Relaxed structures: Ba2CdBi2

In Ba2CdBi2, a fraction x of the Bi atoms was replaced by As. Every composition used one cell of 10 atoms with 4 of these sites, and the atoms and the lattice relaxed.

Ba2CdBi2 (Cmc21), relaxed in WC (GPAW):
{"group": "Cmc2_1", "cell": {"a": 4.982, "b": 18.441, "c": 8.42}, "sites": [["Ba", "4a", 0, 0.0287, 0.9947], ["Ba", "4a", 0, 0.2074, 0.6636], ["Bi", "4a", 0, 0.1695, 0.2587], ["Bi", "4a", 0, 0.4329, 0.2048], ["Cd", "4a", 0, 0.41, 0.8408]]}

Ba2CdBi2 (Cmc21), relaxed in r2SCAN+SOC (our DFT code):
{"group": "Cmc2_1", "cell": {"a": 5.025, "b": 18.756, "c": 8.56}, "sites": [["Ba", "4a", 0, 0.029, 0.5033], ["Ba", "4a", 0, 0.2067, 0.8398], ["Bi", "4a", 0, 0.1698, 0.2427], ["Bi", "4a", 0, 0.4333, 0.294], ["Cd", "4a", 0, 0.4091, 0.6575]]}

Ba2CdBi2 (Cmc21), relaxed in PBE0 (our DFT code):
{"group": "Cmc2_1", "cell": {"a": 5.013, "b": 18.712, "c": 8.559}, "sites": [["Ba", "4a", 0, 0.0296, 0.9958], ["Ba", "4a", 0, 0.206, 0.6614], ["Bi", "4a", 0, 0.1695, 0.2591], ["Bi", "4a", 0, 0.4343, 0.2042], ["Cd", "4a", 0, 0.4092, 0.8421]]}

Ba2CdBi2 (Cmc21), relaxed in LDA (SIESTA):
{"group": "Cmc2_1", "cell": {"a": 4.939, "b": 18.22, "c": 8.248}, "sites": [["Ba", "4a", 0, 0.0271, 0.9959], ["Ba", "4a", 0, 0.2076, 0.6631], ["Bi", "4a", 0, 0.1702, 0.2541], ["Bi", "4a", 0, 0.431, 0.2089], ["Cd", "4a", 0, 0.4099, 0.8406]]}

Ba4Cd2Bi3As (Cm), relaxed in PBEsol (our DFT code):
{"group": "Cm", "cell": {"a": 17.851, "b": 4.851, "c": 8.476, "beta": 90.58}, "sites": [["As", "2a", 0.3346, 0.5, 0.7647], ["Ba", "2a", 0.0307, 0, 0.9977], ["Ba", "2a", 0.2182, 0, 0.6627], ["Ba", "2a", 0.2895, 0.5, 0.1286], ["Ba", "2a", 0.462, 0.5, 0.5031], ["Bi", "2a", 0.0683, 0.5, 0.7067], ["Bi", "2a", 0.1723, 0, 0.2677], ["Bi", "2a", 0.4289, 0, 0.2056], ["Cd", "2a", 0.0886, 0.5, 0.3465], ["Cd", "2a", 0.4067, 0, 0.8418]]}

Ba4Cd2Bi3As (Cm), relaxed in r2SCAN+SOC (our DFT code):
{"group": "Cm", "cell": {"a": 18.211, "b": 4.904, "c": 8.613, "beta": 90.56}, "sites": [["As", "2a", 0.335, 0.5, 0.7652], ["Ba", "2a", 0.0305, 0, 0.9984], ["Ba", "2a", 0.2175, 0, 0.6601], ["Ba", "2a", 0.2904, 0.5, 0.1288], ["Ba", "2a", 0.462, 0.5, 0.5044], ["Bi", "2a", 0.0678, 0.5, 0.7071], ["Bi", "2a", 0.1719, 0, 0.2656], ["Bi", "2a", 0.4297, 0, 0.2062], ["Cd", "2a", 0.0893, 0.5, 0.3473], ["Cd", "2a", 0.406, 0, 0.8421]]}

Ba4Cd2Bi3As (Cm), relaxed in PBE0 (our DFT code):
{"group": "Cm", "cell": {"a": 18.178, "b": 4.894, "c": 8.606, "beta": 90.48}, "sites": [["As", "2a", 0.3346, 0.5, 0.7661], ["Ba", "2a", 0.0316, 0, 0.9981], ["Ba", "2a", 0.2163, 0, 0.6616], ["Ba", "2a", 0.2914, 0.5, 0.1302], ["Ba", "2a", 0.4611, 0.5, 0.5036], ["Bi", "2a", 0.0664, 0.5, 0.7052], ["Bi", "2a", 0.172, 0, 0.2672], ["Bi", "2a", 0.4308, 0, 0.2042], ["Cd", "2a", 0.0894, 0.5, 0.3467], ["Cd", "2a", 0.4063, 0, 0.8422]]}

Ba4Cd2Bi3As (Cm), relaxed in HSE06 (our DFT code):
{"group": "Cm", "cell": {"a": 18.183, "b": 4.896, "c": 8.616, "beta": 90.51}, "sites": [["As", "2a", 0.3345, 0.5, 0.7661], ["Ba", "2a", 0.0318, 0, 0.9982], ["Ba", "2a", 0.2162, 0, 0.6614], ["Ba", "2a", 0.2915, 0.5, 0.1299], ["Ba", "2a", 0.4609, 0.5, 0.5037], ["Bi", "2a", 0.0664, 0.5, 0.7051], ["Bi", "2a", 0.1721, 0, 0.2675], ["Bi", "2a", 0.4308, 0, 0.204], ["Cd", "2a", 0.0895, 0.5, 0.3469], ["Cd", "2a", 0.4063, 0, 0.8423]]}

Ba2CdBiAs (Cmc21), relaxed in WC (GPAW):
{"group": "Cmc2_1", "cell": {"a": 4.743, "b": 17.475, "c": 8.448}, "sites": [["As", "4a", 0, 0.1668, 0.2683], ["Ba", "4a", 0, 0.0368, 0.0056], ["Ba", "4a", 0, 0.2213, 0.6327], ["Bi", "4a", 0, 0.427, 0.2093], ["Cd", "4a", 0, 0.4063, 0.8467]]}

Ba2CdBiAs (Cmc21), relaxed in r2SCAN+SOC (our DFT code):
{"group": "Cmc2_1", "cell": {"a": 4.789, "b": 17.776, "c": 8.549}, "sites": [["As", "4a", 0, 0.1665, 0.2671], ["Ba", "4a", 0, 0.0362, 0.0066], ["Ba", "4a", 0, 0.2204, 0.632], ["Bi", "4a", 0, 0.4274, 0.2102], ["Cd", "4a", 0, 0.4055, 0.8468]]}

Ba2CdBiAs (Cmc21), relaxed in PBE0 (our DFT code):
{"group": "Cmc2_1", "cell": {"a": 4.778, "b": 17.751, "c": 8.547}, "sites": [["As", "4a", 0, 0.1674, 0.2682], ["Ba", "4a", 0, 0.0379, 0.0061], ["Ba", "4a", 0, 0.2188, 0.6339], ["Bi", "4a", 0, 0.4291, 0.2077], ["Cd", "4a", 0, 0.4056, 0.8467]]}

Ba2CdBiAs (Cmc21), relaxed in LDA (SIESTA):
{"group": "Cmc2_1", "cell": {"a": 4.706, "b": 17.231, "c": 8.329}, "sites": [["As", "4a", 0, 0.1668, 0.2666], ["Ba", "4a", 0, 0.0351, 0.0063], ["Ba", "4a", 0, 0.2224, 0.6311], ["Bi", "4a", 0, 0.4249, 0.2125], ["Cd", "4a", 0, 0.407, 0.8462]]}

Ba4Cd2BiAs3 (Cm), relaxed in PBEsol (our DFT code):
{"group": "Cm", "cell": {"a": 17.311, "b": 4.645, "c": 8.242, "beta": 90.89}, "sites": [["As", "2a", 0.0639, 0.5, 0.3016], ["As", "2a", 0.1685, 0, 0.7304], ["As", "2a", 0.3286, 0.5, 0.234], ["Ba", "2a", 0.043, 0, 0.0098], ["Ba", "2a", 0.2103, 0, 0.3547], ["Ba", "2a", 0.2851, 0.5, 0.8545], ["Ba", "2a", 0.466, 0.5, 0.4896], ["Bi", "2a", 0.4327, 0, 0.7951], ["Cd", "2a", 0.0951, 0.5, 0.6448], ["Cd", "2a", 0.4068, 0, 0.1603]]}

Ba4Cd2BiAs3 (Cm), relaxed in r2SCAN+SOC (our DFT code):
{"group": "Cm", "cell": {"a": 17.649, "b": 4.699, "c": 8.362, "beta": 90.93}, "sites": [["As", "2a", 0.0637, 0.5, 0.302], ["As", "2a", 0.1677, 0, 0.7306], ["As", "2a", 0.3296, 0.5, 0.2343], ["Ba", "2a", 0.0425, 0, 0.0093], ["Ba", "2a", 0.2098, 0, 0.355], ["Ba", "2a", 0.2857, 0.5, 0.8546], ["Ba", "2a", 0.4664, 0.5, 0.4897], ["Bi", "2a", 0.433, 0, 0.795], ["Cd", "2a", 0.0954, 0.5, 0.6446], ["Cd", "2a", 0.4062, 0, 0.1598]]}

Ba4Cd2BiAs3 (Cm), relaxed in PBE0 (our DFT code):
{"group": "Cm", "cell": {"a": 17.621, "b": 4.69, "c": 8.361, "beta": 90.83}, "sites": [["As", "2a", 0.0631, 0.5, 0.3026], ["As", "2a", 0.168, 0, 0.7301], ["As", "2a", 0.3294, 0.5, 0.2334], ["Ba", "2a", 0.043, 0, 0.009], ["Ba", "2a", 0.2094, 0, 0.3551], ["Ba", "2a", 0.2863, 0.5, 0.854], ["Ba", "2a", 0.4656, 0.5, 0.4896], ["Bi", "2a", 0.4338, 0, 0.7961], ["Cd", "2a", 0.0951, 0.5, 0.6453], ["Cd", "2a", 0.4063, 0, 0.1596]]}

Ba4Cd2BiAs3 (Cm), relaxed in HSE06 (our DFT code):
{"group": "Cm", "cell": {"a": 17.627, "b": 4.692, "c": 8.368, "beta": 90.82}, "sites": [["As", "2a", 0.063, 0.5, 0.3027], ["As", "2a", 0.1681, 0, 0.73], ["As", "2a", 0.3293, 0.5, 0.2333], ["Ba", "2a", 0.0431, 0, 0.0089], ["Ba", "2a", 0.2093, 0, 0.3553], ["Ba", "2a", 0.2864, 0.5, 0.8542], ["Ba", "2a", 0.4655, 0.5, 0.4895], ["Bi", "2a", 0.4339, 0, 0.7962], ["Cd", "2a", 0.0952, 0.5, 0.6451], ["Cd", "2a", 0.4062, 0, 0.1595]]}

Ba2CdAs2 (Cmc21), relaxed in r2SCAN (our DFT code):
{"group": "Cmc2_1", "cell": {"a": 4.618, "b": 17.483, "c": 8.144}, "sites": [["As", "4a", 0, 0.1712, 0.2676], ["As", "4a", 0, 0.4402, 0.1944], ["Ba", "4a", 0, 0.0386, 0.9957], ["Ba", "4a", 0, 0.2042, 0.6579], ["Cd", "4a", 0, 0.406, 0.847]]}

Ba2CdAs2 (Cmc21), relaxed in r2SCAN+SOC (our DFT code):
{"group": "Cmc2_1", "cell": {"a": 4.616, "b": 17.481, "c": 8.144}, "sites": [["As", "4a", 0, 0.1711, 0.2676], ["As", "4a", 0, 0.4402, 0.1944], ["Ba", "4a", 0, 0.0386, 0.9957], ["Ba", "4a", 0, 0.2042, 0.6579], ["Cd", "4a", 0, 0.406, 0.8471]]}

Ba2CdAs2 (Cmc21), relaxed in OFR2 (VASP):
{"group": "Cmc2_1", "cell": {"a": 4.567, "b": 17.247, "c": 8.039}, "sites": [["As", "4a", 0, 0.1723, 0.2668], ["As", "4a", 0, 0.4402, 0.1951], ["Ba", "4a", 0, 0.0391, 0.9958], ["Ba", "4a", 0, 0.2042, 0.658], ["Cd", "4a", 0, 0.4059, 0.8469]]}

Ba2CdAs2 (Cmc21), relaxed in PBE0 (our DFT code):
{"group": "Cmc2_1", "cell": {"a": 4.608, "b": 17.46, "c": 8.146}, "sites": [["As", "4a", 0, 0.1711, 0.2678], ["As", "4a", 0, 0.4404, 0.1945], ["Ba", "4a", 0, 0.0387, 0.9964], ["Ba", "4a", 0, 0.2042, 0.6571], ["Cd", "4a", 0, 0.4061, 0.8468]]}

Ba2CdAs2 (Cmc21), relaxed in HSE06 (our DFT code):
{"group": "Cmc2_1", "cell": {"a": 4.609, "b": 17.465, "c": 8.154}, "sites": [["As", "4a", 0, 0.1712, 0.2321], ["As", "4a", 0, 0.4404, 0.3055], ["Ba", "4a", 0, 0.0388, 0.5035], ["Ba", "4a", 0, 0.2041, 0.8432], ["Cd", "4a", 0, 0.4061, 0.6531]]}

Ba2CdAs2 (Cmc21), relaxed in LDA (SIESTA):
{"group": "Cmc2_1", "cell": {"a": 4.531, "b": 17.006, "c": 7.966}, "sites": [["As", "4a", 0, 0.1724, 0.2668], ["As", "4a", 0, 0.4389, 0.1965], ["Ba", "4a", 0, 0.0389, 0.9961], ["Ba", "4a", 0, 0.205, 0.6569], ["Cd", "4a", 0, 0.4067, 0.8463]]}
